Relaxed structures: ReFe3

Films of ReFe3 with (0001) faces were cut to different thicknesses. Each has the bulk's composition, and bare surfaces. The in-plane lattice was held at the bulk's, and all atoms relaxed.

The (0001) surface of ReFe3 (P63/mmc), 4.0 Å film, relaxed in PBEsol (doubtful):
8
Lattice="5.0279 0 0 -2.514 4.3543 0 0 0 15.0025" pbc="T T F"
Fe 0 1.457 6.579
Re 2.514 1.451 6.556
Fe -1.252 3.626 6.579
Fe 1.252 3.626 6.579
Fe 1.262 0.729 8.423
Fe 3.766 0.729 8.423
Re 0 2.903 8.447
Fe 2.514 2.897 8.423

The (0001) surface of ReFe3 (P63/mmc), 6.0 Å film, relaxed in PBEsol (doubtful):
12
Lattice="5.0279 0 0 -2.514 4.3543 0 0 0 17.0049" pbc="T T F"
Fe 0 1.424 6.57
Re 2.514 1.451 6.588
Fe -1.281 3.642 6.57
Fe 1.281 3.642 6.57
Fe 1.223 0.706 8.502
Fe 3.805 0.706 8.502
Re 0 2.903 8.502
Fe 2.514 2.942 8.502
Fe 0 1.424 10.435
Re 2.514 1.451 10.417
Fe -1.281 3.642 10.435
Fe 1.281 3.642 10.435

The (0001) surface of ReFe3 (P63/mmc), 8.0 Å film, relaxed in PBEsol (doubtful):
16
Lattice="5.0279 0 0 -2.514 4.3543 0 0 0 19.0074" pbc="T T F"
Fe 0 1.436 6.551
Re 2.514 1.451 6.585
Fe -1.271 3.636 6.551
Fe 1.271 3.636 6.551
Fe 1.233 0.712 8.482
Fe 3.795 0.712 8.482
Re 0 2.903 8.463
Fe 2.514 2.93 8.482
Fe 0 1.424 10.525
Re 2.514 1.451 10.544
Fe -1.281 3.642 10.525
Fe 1.281 3.642 10.525
Re 0 2.903 12.422
Fe 1.243 0.718 12.456
Fe 3.785 0.718 12.456
Fe 2.514 2.919 12.456

The (0001) surface of ReFe3 (P63/mmc), 10.0 Å film, relaxed in PBEsol (doubtful):
20
Lattice="5.0279 0 0 -2.514 4.3543 0 0 0 21.0099" pbc="T T F"
Fe 0 1.44 6.56
Re 2.514 1.451 6.581
Fe -1.267 3.634 6.56
Fe 1.267 3.634 6.56
Fe 1.228 0.709 8.479
Fe 3.8 0.709 8.479
Re 0 2.903 8.503
Fe 2.514 2.937 8.479
Fe 0 1.405 10.505
Re 2.514 1.451 10.505
Fe -1.298 3.652 10.505
Fe 1.298 3.652 10.505
Fe 1.228 0.709 12.531
Fe 3.8 0.709 12.531
Re 0 2.903 12.507
Fe 2.514 2.937 12.531
Fe 0 1.44 14.45
Re 2.514 1.451 14.429
Fe -1.267 3.634 14.45
Fe 1.267 3.634 14.45
